Computed properties of FeGe2F6 (C2/m)

FeGe2F6 was modelled from CrGe2F6 (P-1) by replacing Cr by Fe.

Structure relaxed by rev-vdW-DF2 in the program VASP. Also run on that structure: the hybrid HSE06 (VASP) and LDA+U (GPAW; U = 4.0 eV on Fe 3d). Relaxed separately: r2SCAN+rVV10 (VASP).

Computing times, on virtual CPUs of a shared Intel Xeon server
Method | k-points | One run
rev-vdW-DF2 (VASP) | 4×5×5 | not given
LDA+U (GPAW) | 4×5×5 | 28 min on 2 CPUs
r2SCAN+rVV10 (VASP) | 4×5×5 | not given
MGGAC (VASP) | 4×5×5 | not given
HSE06 (VASP) | 6×6×6 | not given
PBEsol+DMFT (w2dynamics) | 8×8×6 | not given
One run is the wall time to compute the 9-atom cell from scratch, at fixed geometry with those k-points, plus any analysis of its bands, orbitals and charges, which differs between methods. HSE06 (VASP) takes its exact exchange from every second k-point along each axis. DMFT's k-points and times are for primitive cells, which can have fewer atoms, and one run covers its bands and all the iterations of its loop.

The spins were started parallel, and another order may lie lower.

The crystal is monoclinic (C2/m). Its primitive cell in JSON:
{"lattice_angstrom": [[0.3187, -0.1965, 5.9175], [1.9665, -4.7079, 0.0115], [5.1021, -0.0026, -0.0011]], "species": ["F", "F", "F", "F", "F", "F", "Fe", "Ge", "Ge"], "fractional": [[0.2422, 0.7104, 0.2334], [0.7578, 0.2896, 0.7666], [0.0362, 0.2434, 0.2434], [0.9638, 0.7566, 0.7566], [0.2422, 0.2334, 0.7104], [0.7578, 0.7666, 0.2896], [0.0, 0.0, 0.0], [0.3278, 0.3199, 0.3199], [0.6722, 0.6801, 0.6801]]}

Fe has 6 F at 2.06 to 2.09 Å; Ge has 3 F at 1.89 to 1.91 Å.

Band gap (eV): rev-vdW-DF2 gives 0.14, HSE06 gives 3.47, LDA+U gives 2.39, r2SCAN+rVV10 gives 1.08
Formation energy (eV/atom): rev-vdW-DF2 gives −2.087, r2SCAN+rVV10 gives −2.272
Spin moment per atom (μB): rev-vdW-DF2 gives 0.44, HSE06 gives 0.44, LDA+U gives 0.44, r2SCAN+rVV10 gives 0.44
Volume per atom (Å³): rev-vdW-DF2 gives 15.79, r2SCAN+rVV10 gives 14.83

The rev-vdW-DF2 gap is so narrow that the bands may be crossed or inverted. Dynamical mean-field theory (PBEsol+DMFT in w2dynamics; U = 7.2 eV and J = 0.82 eV on Fe d; a static U of 12 eV on F p) describes the paramagnet at 600 K. Such results depend on U and J, and a gap is typically 0.6 eV off. The paramagnet is an insulator, whose states are 97% Fe d just below the gap and 2% just above. It has a gap of about 3.6 eV and unscreened d moments of up to 3.9 μB.